Relaxed structures: Rb2AgBiCl6

In Rb2AgBiCl6, every Ag atom was replaced by Li, Na or Cu. Each began in the structure of Rb2AgBiCl6, and the atoms and the lattice relaxed within its symmetry.

Rb2AgBiCl6 (P4/mmm), unstable to distortion according to a learned potential, relaxed in PBE (VASP):
{"group": "P4/mmm", "cell": {"a": 5.42, "c": 11.401}, "sites": [["Ag", "1d", 0.5, 0.5, 0.5], ["Bi", "1c", 0.5, 0.5, 0], ["Cl", "2e", 0, 0.5, 0.5], ["Cl", "2f", 0, 0.5, 0], ["Cl", "2h", 0.5, 0.5, 0.236], ["Rb", "2g", 0, 0, 0.3163]]}

Rb2NaBiCl6 (P4/mmm), held on the lattice of Rb2AgBiCl6, relaxed in PBE (VASP):
{"group": "P4/mmm", "cell": {"a": 5.421, "c": 11.461}, "sites": [["Bi", "1c", 0.5, 0.5, 0], ["Cl", "2e", 0, 0.5, 0.5], ["Cl", "2f", 0, 0.5, 0], ["Cl", "2h", 0.5, 0.5, 0.2337], ["Na", "1d", 0.5, 0.5, 0.5], ["Rb", "2g", 0, 0, 0.3217]]}
